Ca2ZrS2Se2 (I4/mmm)

Ca2ZrS2Se2 was built from Ba2HfS2Se2 (I4/mmm) by replacing Ba by Ca, then replacing Hf by Zr.

Structure relaxed by r2SCAN in the program VASP. Also run on that structure: the hybrid HSE06 (VASP). Relaxed separately: PBEsol (VASP) and the machine-learned potential PET-OMat-S.

Computing times, on virtual CPUs of a shared Intel Xeon server
Method | k-points | One run
r2SCAN (VASP) | 8×8×8 | 5.1 min on 1 CPU
PBEsol (VASP) | 8×8×8 | 2.6 min on 1 CPU
OFR2 (VASP) | 8×8×8 | 3.5 min on 1 CPU
r2SCAN+rVV10 (VASP) | 8×8×8 | 7.3 min on 1 CPU
HSE06 (VASP) | 4×4×4 | 3.3 min on 16 CPUs
N12-SX (VASP) | 4×4×4 | 4.4 min on 16 CPUs
PET-OMat-S | n/a | under 1 s on 1 CPU
One run is the wall time to compute the 7-atom cell from scratch, at fixed geometry with those k-points, plus any analysis of its bands, orbitals and charges, which differs between methods.

A machine-learned potential finds that this structure, once disturbed, distorts and gains at least 128 meV per atom. The formation energy's elemental references include the S8 molecule. The density of states is a broadened average over interpolated bands, and can be 20% or more from the value at the Fermi level itself.

{"space_group": "I4/mmm (No. 139)", "abc_angstrom": [4.906, 4.906, 15.112], "angles": [90, 90, 90], "sites": [["S", "4c", 0, 0.5, 0], ["Se", "4e", 0, 0, 0.1761], ["Ca", "4e", 0, 0, 0.3636], ["Zr", "2a", 0, 0, 0]]}

Method | Band gap (eV) | Formation energy (eV/atom) | Volume per atom (Å³) | Density of states at E_F (states/eV per atom)
r2SCAN | 0.20 | −1.875 | 25.98 | n/a
HSE06 | 0.59 | n/a | n/a | n/a
PBEsol | 0.00 | −1.636 | 25.14 | 0.11
PET-OMat-S | n/a | −1.614 | 26.11 | n/a

At 0 K, PET-OMat-S finds it unstable, with imaginary vibration at the zone centre (down to 72i cm⁻¹).